Relaxed structures: NaTiSe4

Biaxial strain was applied to NaTiSe4 in the (010) plane. Positive strain is tensile. The atoms and the rest of the lattice relaxed, so that the only stress is the imposed one.

NaTiSe4 (P21/c), relaxed in HSE06 (our DFT code):
{"group": "P2_1/c", "cell": {"a": 13.055, "b": 7.393, "c": 13.089, "beta": 106.46}, "sites": [["Na", "4e", 0.0943, 0.1708, 0.3672], ["Na", "4e", 0.464, 0.1667, 0.3849], ["Se", "4e", 0.0928, 0.0698, 0.5983], ["Se", "4e", 0.1054, 0.6466, 0.4514], ["Se", "4e", 0.1235, 0.6336, 0.7278], ["Se", "4e", 0.2472, 0.0765, 0.745], ["Se", "4e", 0.2663, 0.5021, 0.5342], ["Se", "4e", 0.322, 0.5214, 0.9983], ["Se", "4e", 0.3978, 0.6938, 0.7583], ["Se", "4e", 0.4493, 0.5891, 0.395], ["Ti", "4e", 0.2202, 0.6983, 0.1232], ["Ti", "4e", 0.2671, 0.7238, 0.3824]]}

NaTiSe4 (P21/c), relaxed in PBEsol (our DFT code):
{"group": "P2_1/c", "cell": {"a": 12.73, "b": 7.205, "c": 12.893, "beta": 106.65}, "sites": [["Na", "4e", 0.1015, 0.1848, 0.3712], ["Na", "4e", 0.4606, 0.1664, 0.3799], ["Se", "4e", 0.0891, 0.0832, 0.5973], ["Se", "4e", 0.0993, 0.6449, 0.4498], ["Se", "4e", 0.1178, 0.6289, 0.7283], ["Se", "4e", 0.2508, 0.0824, 0.7488], ["Se", "4e", 0.2682, 0.0046, 0.0371], ["Se", "4e", 0.324, 0.5134, 0.0018], ["Se", "4e", 0.3977, 0.6878, 0.7572], ["Se", "4e", 0.454, 0.5836, 0.3967], ["Ti", "4e", 0.2173, 0.6988, 0.1248], ["Ti", "4e", 0.2673, 0.7264, 0.3848]]}

NaTiSe4 (P21/c), relaxed in r2SCAN (our DFT code):
{"group": "P2_1/c", "cell": {"a": 13.005, "b": 7.273, "c": 13.141, "beta": 106.33}, "sites": [["Na", "4e", 0.0974, 0.1821, 0.3703], ["Na", "4e", 0.4623, 0.166, 0.3822], ["Se", "4e", 0.0918, 0.0764, 0.5987], ["Se", "4e", 0.1049, 0.6408, 0.4527], ["Se", "4e", 0.1229, 0.6291, 0.7303], ["Se", "4e", 0.2472, 0.084, 0.7459], ["Se", "4e", 0.2683, 0.0043, 0.0361], ["Se", "4e", 0.3234, 0.517, 0.9997], ["Se", "4e", 0.3994, 0.6922, 0.758], ["Se", "4e", 0.4514, 0.5863, 0.3954], ["Ti", "4e", 0.219, 0.6998, 0.1256], ["Ti", "4e", 0.2683, 0.7247, 0.3847]]}

NaTiSe4 (P21/c), relaxed in r2SCAN+D3(BJ) (our DFT code):
{"group": "P2_1/c", "cell": {"a": 12.802, "b": 7.11, "c": 13.044, "beta": 106.31}, "sites": [["Na", "4e", 0.0994, 0.1871, 0.3719], ["Na", "4e", 0.4619, 0.167, 0.3819], ["Se", "4e", 0.0906, 0.0829, 0.5991], ["Se", "4e", 0.1029, 0.6361, 0.4527], ["Se", "4e", 0.1206, 0.6266, 0.7303], ["Se", "4e", 0.2487, 0.0902, 0.7467], ["Se", "4e", 0.2697, 0.0109, 0.037], ["Se", "4e", 0.3238, 0.5126, 0.0004], ["Se", "4e", 0.4012, 0.6876, 0.7576], ["Se", "4e", 0.4549, 0.5869, 0.3961], ["Ti", "4e", 0.2192, 0.7003, 0.1255], ["Ti", "4e", 0.2681, 0.7235, 0.3846]]}

NaTiSe4 (P21/c), relaxed in LDA (SIESTA):
{"group": "P2_1/c", "cell": {"a": 12.633, "b": 7.012, "c": 12.842, "beta": 106.08}, "sites": [["Na", "4e", 0.1012, 0.1905, 0.3701], ["Na", "4e", 0.4635, 0.1649, 0.3807], ["Se", "4e", 0.089, 0.0894, 0.5939], ["Se", "4e", 0.0974, 0.6386, 0.4499], ["Se", "4e", 0.1163, 0.6255, 0.7295], ["Se", "4e", 0.2534, 0.0916, 0.7488], ["Se", "4e", 0.2709, 0.018, 0.0377], ["Se", "4e", 0.3247, 0.51, 0.001], ["Se", "4e", 0.3984, 0.6786, 0.7542], ["Se", "4e", 0.4571, 0.5827, 0.3964], ["Ti", "4e", 0.2176, 0.7019, 0.125], ["Ti", "4e", 0.2671, 0.7237, 0.3847]]}

NaTiSe4 (P21/c), +1% biaxial strain in the (010) plane, relaxed in HSE06 (our DFT code):
{"group": "P2_1/c", "cell": {"a": 13.181, "b": 7.331, "c": 13.224, "beta": 106.47}, "sites": [["Na", "4e", 0.0924, 0.1717, 0.3671], ["Na", "4e", 0.4658, 0.164, 0.3852], ["Se", "4e", 0.0934, 0.0701, 0.5981], ["Se", "4e", 0.1067, 0.6469, 0.4519], ["Se", "4e", 0.1251, 0.6318, 0.728], ["Se", "4e", 0.2457, 0.0784, 0.744], ["Se", "4e", 0.2662, 0.5015, 0.5333], ["Se", "4e", 0.3212, 0.5199, 0.998], ["Se", "4e", 0.3965, 0.695, 0.7581], ["Se", "4e", 0.4466, 0.5872, 0.3943], ["Ti", "4e", 0.2201, 0.6985, 0.1232], ["Ti", "4e", 0.2666, 0.7246, 0.3821]]}

NaTiSe4 (P21/c), +1% biaxial strain in the (010) plane, relaxed in PBEsol (our DFT code):
{"group": "P2_1/c", "cell": {"a": 12.857, "b": 7.136, "c": 13.021, "beta": 106.64}, "sites": [["Na", "4e", 0.0996, 0.1855, 0.371], ["Na", "4e", 0.4631, 0.163, 0.3807], ["Se", "4e", 0.0897, 0.0846, 0.5971], ["Se", "4e", 0.1006, 0.6455, 0.4503], ["Se", "4e", 0.1192, 0.6276, 0.7282], ["Se", "4e", 0.2492, 0.0852, 0.7478], ["Se", "4e", 0.268, 0.0048, 0.0363], ["Se", "4e", 0.3227, 0.5109, 0.0007], ["Se", "4e", 0.3962, 0.6898, 0.7566], ["Se", "4e", 0.4508, 0.5818, 0.3963], ["Ti", "4e", 0.217, 0.6984, 0.1247], ["Ti", "4e", 0.2665, 0.7271, 0.3842]]}

NaTiSe4 (P21/c), +1% biaxial strain in the (010) plane, relaxed in r2SCAN (our DFT code):
{"group": "P2_1/c", "cell": {"a": 13.134, "b": 7.215, "c": 13.27, "beta": 106.32}, "sites": [["Na", "4e", 0.0955, 0.1829, 0.3701], ["Na", "4e", 0.4644, 0.1629, 0.3826], ["Se", "4e", 0.0924, 0.077, 0.5985], ["Se", "4e", 0.1064, 0.6408, 0.4533], ["Se", "4e", 0.1244, 0.6277, 0.7304], ["Se", "4e", 0.2458, 0.0861, 0.7448], ["Se", "4e", 0.2685, 0.0044, 0.0356], ["Se", "4e", 0.3226, 0.5151, 0.9989], ["Se", "4e", 0.3981, 0.6939, 0.7576], ["Se", "4e", 0.4487, 0.5845, 0.3947], ["Ti", "4e", 0.2188, 0.7, 0.1258], ["Ti", "4e", 0.2679, 0.7255, 0.3844]]}

NaTiSe4 (P21/c), +1% biaxial strain in the (010) plane, relaxed in r2SCAN+D3(BJ) (our DFT code):
{"group": "P2_1/c", "cell": {"a": 12.927, "b": 7.055, "c": 13.174, "beta": 106.31}, "sites": [["Na", "4e", 0.0975, 0.1872, 0.3715], ["Na", "4e", 0.4641, 0.1636, 0.3825], ["Se", "4e", 0.0912, 0.0839, 0.5989], ["Se", "4e", 0.1044, 0.6362, 0.4532], ["Se", "4e", 0.122, 0.6258, 0.7303], ["Se", "4e", 0.2474, 0.0925, 0.7456], ["Se", "4e", 0.2699, 0.0107, 0.0364], ["Se", "4e", 0.3228, 0.5106, 0.9993], ["Se", "4e", 0.3999, 0.6896, 0.7571], ["Se", "4e", 0.4522, 0.5849, 0.3954], ["Ti", "4e", 0.2191, 0.7, 0.1256], ["Ti", "4e", 0.2676, 0.7241, 0.3841]]}

NaTiSe4 (P21/c), +1% biaxial strain in the (010) plane, relaxed in LDA (SIESTA):
{"group": "P2_1/c", "cell": {"a": 12.766, "b": 6.942, "c": 12.969, "beta": 106.07}, "sites": [["Na", "4e", 0.0991, 0.1909, 0.3697], ["Na", "4e", 0.466, 0.1605, 0.3813], ["Se", "4e", 0.0894, 0.0915, 0.5934], ["Se", "4e", 0.0989, 0.6387, 0.4505], ["Se", "4e", 0.1177, 0.6247, 0.7293], ["Se", "4e", 0.2516, 0.0953, 0.7476], ["Se", "4e", 0.271, 0.0181, 0.0372], ["Se", "4e", 0.3233, 0.5076, 0.9996], ["Se", "4e", 0.3969, 0.6812, 0.7533], ["Se", "4e", 0.4539, 0.5798, 0.3958], ["Ti", "4e", 0.2173, 0.7011, 0.1247], ["Ti", "4e", 0.2664, 0.7239, 0.3839]]}

NaTiSe4 (P21/c), +2% biaxial strain in the (010) plane, relaxed in HSE06 (our DFT code):
{"group": "P2_1/c", "cell": {"a": 13.311, "b": 7.276, "c": 13.355, "beta": 106.47}, "sites": [["Na", "4e", 0.0903, 0.1722, 0.3667], ["Na", "4e", 0.4677, 0.1615, 0.3856], ["Se", "4e", 0.0941, 0.0705, 0.5979], ["Se", "4e", 0.108, 0.6473, 0.4525], ["Se", "4e", 0.1265, 0.6304, 0.7282], ["Se", "4e", 0.2444, 0.0802, 0.7429], ["Se", "4e", 0.266, 0.5009, 0.5326], ["Se", "4e", 0.3205, 0.5186, 0.9974], ["Se", "4e", 0.395, 0.6963, 0.7579], ["Se", "4e", 0.4437, 0.5855, 0.3936], ["Ti", "4e", 0.22, 0.6987, 0.1233], ["Ti", "4e", 0.266, 0.7253, 0.3818]]}

NaTiSe4 (P21/c), +2% biaxial strain in the (010) plane, relaxed in PBEsol (our DFT code):
{"group": "P2_1/c", "cell": {"a": 12.984, "b": 7.073, "c": 13.15, "beta": 106.64}, "sites": [["Na", "4e", 0.098, 0.1859, 0.3709], ["Na", "4e", 0.4656, 0.1596, 0.3813], ["Se", "4e", 0.0903, 0.0862, 0.5968], ["Se", "4e", 0.1017, 0.6463, 0.4508], ["Se", "4e", 0.1203, 0.6265, 0.728], ["Se", "4e", 0.2476, 0.0879, 0.7469], ["Se", "4e", 0.2674, 0.0049, 0.0355], ["Se", "4e", 0.3214, 0.5085, 0.9995], ["Se", "4e", 0.3946, 0.6917, 0.7561], ["Se", "4e", 0.4476, 0.5799, 0.3958], ["Ti", "4e", 0.2166, 0.698, 0.1246], ["Ti", "4e", 0.2656, 0.7278, 0.3836]]}

NaTiSe4 (P21/c), +2% biaxial strain in the (010) plane, relaxed in r2SCAN (our DFT code):
{"group": "P2_1/c", "cell": {"a": 13.264, "b": 7.16, "c": 13.402, "beta": 106.32}, "sites": [["Na", "4e", 0.0937, 0.1835, 0.3699], ["Na", "4e", 0.4666, 0.1599, 0.3831], ["Se", "4e", 0.0931, 0.0776, 0.5983], ["Se", "4e", 0.1079, 0.6408, 0.4538], ["Se", "4e", 0.1257, 0.6263, 0.7306], ["Se", "4e", 0.2445, 0.088, 0.7437], ["Se", "4e", 0.2686, 0.0045, 0.035], ["Se", "4e", 0.3217, 0.5131, 0.9979], ["Se", "4e", 0.3967, 0.6955, 0.7571], ["Se", "4e", 0.4459, 0.5829, 0.394], ["Ti", "4e", 0.2186, 0.7003, 0.126], ["Ti", "4e", 0.2674, 0.7264, 0.3841]]}

NaTiSe4 (P21/c), +2% biaxial strain in the (010) plane, relaxed in r2SCAN+D3(BJ) (our DFT code):
{"group": "P2_1/c", "cell": {"a": 13.055, "b": 7.002, "c": 13.304, "beta": 106.31}, "sites": [["Na", "4e", 0.0957, 0.1873, 0.3711], ["Na", "4e", 0.4664, 0.16, 0.383], ["Se", "4e", 0.0919, 0.085, 0.5987], ["Se", "4e", 0.1058, 0.6363, 0.4537], ["Se", "4e", 0.1232, 0.6251, 0.7303], ["Se", "4e", 0.246, 0.0948, 0.7446], ["Se", "4e", 0.27, 0.0104, 0.036], ["Se", "4e", 0.3218, 0.5086, 0.9981], ["Se", "4e", 0.3986, 0.6916, 0.7565], ["Se", "4e", 0.4494, 0.5831, 0.3948], ["Ti", "4e", 0.2189, 0.6998, 0.1257], ["Ti", "4e", 0.2671, 0.7247, 0.3838]]}

NaTiSe4 (P21/c), +2% biaxial strain in the (010) plane, relaxed in LDA (SIESTA):
{"group": "P2_1/c", "cell": {"a": 12.892, "b": 6.88, "c": 13.097, "beta": 106.07}, "sites": [["Na", "4e", 0.0971, 0.1907, 0.3692], ["Na", "4e", 0.4684, 0.1558, 0.3815], ["Se", "4e", 0.09, 0.0933, 0.5931], ["Se", "4e", 0.1002, 0.6394, 0.4509], ["Se", "4e", 0.1191, 0.624, 0.7289], ["Se", "4e", 0.25, 0.0984, 0.7465], ["Se", "4e", 0.2709, 0.0178, 0.0364], ["Se", "4e", 0.3222, 0.5053, 0.9982], ["Se", "4e", 0.3955, 0.6838, 0.7525], ["Se", "4e", 0.4507, 0.5774, 0.3952], ["Ti", "4e", 0.2171, 0.7003, 0.1245], ["Ti", "4e", 0.2657, 0.7243, 0.3832]]}

NaTiSe4 (P21/c), +3% biaxial strain in the (010) plane, relaxed in HSE06 (our DFT code):
{"group": "P2_1/c", "cell": {"a": 13.442, "b": 7.222, "c": 13.486, "beta": 106.47}, "sites": [["Na", "4e", 0.0885, 0.1731, 0.3666], ["Na", "4e", 0.4694, 0.1587, 0.3857], ["Se", "4e", 0.0948, 0.0707, 0.5977], ["Se", "4e", 0.1091, 0.6477, 0.453], ["Se", "4e", 0.1279, 0.6288, 0.7285], ["Se", "4e", 0.2432, 0.0816, 0.7419], ["Se", "4e", 0.2657, 0.5004, 0.5318], ["Se", "4e", 0.3198, 0.5174, 0.997], ["Se", "4e", 0.3935, 0.6974, 0.7578], ["Se", "4e", 0.4409, 0.5839, 0.3928], ["Ti", "4e", 0.2197, 0.6992, 0.1235], ["Ti", "4e", 0.2655, 0.7262, 0.3817]]}

NaTiSe4 (P21/c), +3% biaxial strain in the (010) plane, relaxed in PBEsol (our DFT code):
{"group": "P2_1/c", "cell": {"a": 13.111, "b": 7.017, "c": 13.279, "beta": 106.64}, "sites": [["Na", "4e", 0.0965, 0.186, 0.371], ["Na", "4e", 0.468, 0.1563, 0.3818], ["Se", "4e", 0.091, 0.0875, 0.5967], ["Se", "4e", 0.1026, 0.6475, 0.4512], ["Se", "4e", 0.1213, 0.6254, 0.7279], ["Se", "4e", 0.2461, 0.0901, 0.746], ["Se", "4e", 0.2668, 0.0048, 0.0347], ["Se", "4e", 0.3203, 0.5064, 0.9984], ["Se", "4e", 0.3929, 0.6936, 0.7557], ["Se", "4e", 0.4444, 0.5783, 0.3952], ["Ti", "4e", 0.2161, 0.6978, 0.1247], ["Ti", "4e", 0.2646, 0.7287, 0.3831]]}

NaTiSe4 (P21/c), +3% biaxial strain in the (010) plane, relaxed in r2SCAN (our DFT code):
{"group": "P2_1/c", "cell": {"a": 13.394, "b": 7.11, "c": 13.533, "beta": 106.32}, "sites": [["Na", "4e", 0.0924, 0.1841, 0.3699], ["Na", "4e", 0.4687, 0.1567, 0.3834], ["Se", "4e", 0.0937, 0.0781, 0.5981], ["Se", "4e", 0.1092, 0.6412, 0.4543], ["Se", "4e", 0.1268, 0.6251, 0.7308], ["Se", "4e", 0.2431, 0.0898, 0.7426], ["Se", "4e", 0.2686, 0.0042, 0.0346], ["Se", "4e", 0.321, 0.5112, 0.9968], ["Se", "4e", 0.3952, 0.6972, 0.7567], ["Se", "4e", 0.4431, 0.5812, 0.3933], ["Ti", "4e", 0.2181, 0.7007, 0.1264], ["Ti", "4e", 0.2669, 0.7274, 0.384]]}

NaTiSe4 (P21/c), +3% biaxial strain in the (010) plane, relaxed in r2SCAN+D3(BJ) (our DFT code):
{"group": "P2_1/c", "cell": {"a": 13.183, "b": 6.954, "c": 13.435, "beta": 106.31}, "sites": [["Na", "4e", 0.094, 0.1871, 0.3708], ["Na", "4e", 0.4687, 0.1568, 0.3835], ["Se", "4e", 0.0926, 0.0859, 0.5985], ["Se", "4e", 0.1072, 0.6366, 0.4542], ["Se", "4e", 0.1243, 0.6244, 0.7304], ["Se", "4e", 0.2448, 0.0968, 0.7434], ["Se", "4e", 0.27, 0.0099, 0.0355], ["Se", "4e", 0.321, 0.5067, 0.9969], ["Se", "4e", 0.3972, 0.6937, 0.756], ["Se", "4e", 0.4466, 0.5813, 0.394], ["Ti", "4e", 0.2186, 0.6997, 0.1259], ["Ti", "4e", 0.2665, 0.7254, 0.3834]]}

NaTiSe4 (P21/c), +3% biaxial strain in the (010) plane, relaxed in LDA (SIESTA):
{"group": "P2_1/c", "cell": {"a": 13.018, "b": 6.823, "c": 13.226, "beta": 106.07}, "sites": [["Na", "4e", 0.0952, 0.1904, 0.3688], ["Na", "4e", 0.4708, 0.1518, 0.3818], ["Se", "4e", 0.0907, 0.0952, 0.5927], ["Se", "4e", 0.1013, 0.6404, 0.4513], ["Se", "4e", 0.1202, 0.6236, 0.7285], ["Se", "4e", 0.2486, 0.1014, 0.7454], ["Se", "4e", 0.2704, 0.0176, 0.0357], ["Se", "4e", 0.3212, 0.5034, 0.9966], ["Se", "4e", 0.3941, 0.6863, 0.7517], ["Se", "4e", 0.4476, 0.5749, 0.3946], ["Ti", "4e", 0.2167, 0.6995, 0.1242], ["Ti", "4e", 0.2648, 0.7246, 0.3824]]}

NaTiSe4 (P21/c), +3% biaxial strain in the (010) plane, other dimensions held, relaxed in HSE06 (our DFT code):
{"group": "P2_1/c", "cell": {"a": 13.442, "b": 7.398, "c": 13.486, "beta": 106.47}, "sites": [["Na", "4e", 0.0869, 0.1639, 0.3649], ["Na", "4e", 0.4688, 0.1611, 0.387], ["Se", "4e", 0.0956, 0.0656, 0.5978], ["Se", "4e", 0.1092, 0.6518, 0.4531], ["Se", "4e", 0.128, 0.6327, 0.7282], ["Se", "4e", 0.2439, 0.0748, 0.7422], ["Se", "4e", 0.2652, 0.5063, 0.5317], ["Se", "4e", 0.3203, 0.5221, 0.9969], ["Se", "4e", 0.3938, 0.6989, 0.7584], ["Se", "4e", 0.441, 0.5862, 0.3929], ["Ti", "4e", 0.2202, 0.6987, 0.1235], ["Ti", "4e", 0.2658, 0.7266, 0.3818]]}

NaTiSe4 (P21/c), +3% biaxial strain in the (010) plane, other dimensions held, relaxed in PBEsol (our DFT code):
{"group": "P2_1/c", "cell": {"a": 13.111, "b": 7.205, "c": 13.279, "beta": 106.64}, "sites": [["Na", "4e", 0.0969, 0.1811, 0.3704], ["Na", "4e", 0.4657, 0.1587, 0.3814], ["Se", "4e", 0.091, 0.0801, 0.5966], ["Se", "4e", 0.1023, 0.6516, 0.4516], ["Se", "4e", 0.1214, 0.6286, 0.7283], ["Se", "4e", 0.2458, 0.0824, 0.7465], ["Se", "4e", 0.2654, 0.501, 0.5347], ["Se", "4e", 0.3211, 0.5128, 0.9991], ["Se", "4e", 0.3932, 0.696, 0.7571], ["Se", "4e", 0.444, 0.5791, 0.3954], ["Ti", "4e", 0.2161, 0.6981, 0.1253], ["Ti", "4e", 0.2649, 0.729, 0.3839]]}

NaTiSe4 (P21/c), +3% biaxial strain in the (010) plane, other dimensions held, relaxed in r2SCAN (our DFT code):
{"group": "P2_1/c", "cell": {"a": 13.394, "b": 7.273, "c": 13.533, "beta": 106.32}, "sites": [["Na", "4e", 0.0926, 0.1784, 0.3696], ["Na", "4e", 0.4672, 0.159, 0.3835], ["Se", "4e", 0.094, 0.0721, 0.5982], ["Se", "4e", 0.1092, 0.6448, 0.4545], ["Se", "4e", 0.1273, 0.6276, 0.731], ["Se", "4e", 0.2433, 0.083, 0.743], ["Se", "4e", 0.2679, 0.5007, 0.5345], ["Se", "4e", 0.3216, 0.516, 0.9973], ["Se", "4e", 0.3956, 0.6987, 0.7577], ["Se", "4e", 0.4431, 0.5828, 0.3934], ["Ti", "4e", 0.2183, 0.7009, 0.1267], ["Ti", "4e", 0.2674, 0.7279, 0.3845]]}

NaTiSe4 (P21/c), +3% biaxial strain in the (010) plane, other dimensions held, relaxed in r2SCAN+D3(BJ) (our DFT code):
{"group": "P2_1/c", "cell": {"a": 13.183, "b": 7.112, "c": 13.435, "beta": 106.31}, "sites": [["Na", "4e", 0.0947, 0.1846, 0.3706], ["Na", "4e", 0.4664, 0.1592, 0.3828], ["Se", "4e", 0.0927, 0.0795, 0.5984], ["Se", "4e", 0.1071, 0.6399, 0.4544], ["Se", "4e", 0.1248, 0.626, 0.7308], ["Se", "4e", 0.2447, 0.0899, 0.7438], ["Se", "4e", 0.2692, 0.0057, 0.0354], ["Se", "4e", 0.3217, 0.5116, 0.9977], ["Se", "4e", 0.3976, 0.6951, 0.7572], ["Se", "4e", 0.4467, 0.5825, 0.3942], ["Ti", "4e", 0.2186, 0.7005, 0.1263], ["Ti", "4e", 0.2671, 0.7262, 0.3842]]}

NaTiSe4 (P21/c), +3% biaxial strain in the (010) plane, other dimensions held, relaxed in LDA (SIESTA):
{"group": "P2_1/c", "cell": {"a": 13.018, "b": 7.011, "c": 13.226, "beta": 106.07}, "sites": [["Na", "4e", 0.0963, 0.188, 0.369], ["Na", "4e", 0.4677, 0.1548, 0.3804], ["Se", "4e", 0.0904, 0.0874, 0.5926], ["Se", "4e", 0.1008, 0.6442, 0.4514], ["Se", "4e", 0.1204, 0.6256, 0.7292], ["Se", "4e", 0.248, 0.0927, 0.7458], ["Se", "4e", 0.2687, 0.0125, 0.0355], ["Se", "4e", 0.3219, 0.51, 0.9978], ["Se", "4e", 0.3943, 0.6886, 0.7533], ["Se", "4e", 0.4473, 0.5756, 0.3947], ["Ti", "4e", 0.2163, 0.7006, 0.1249], ["Ti", "4e", 0.2652, 0.7253, 0.3835]]}
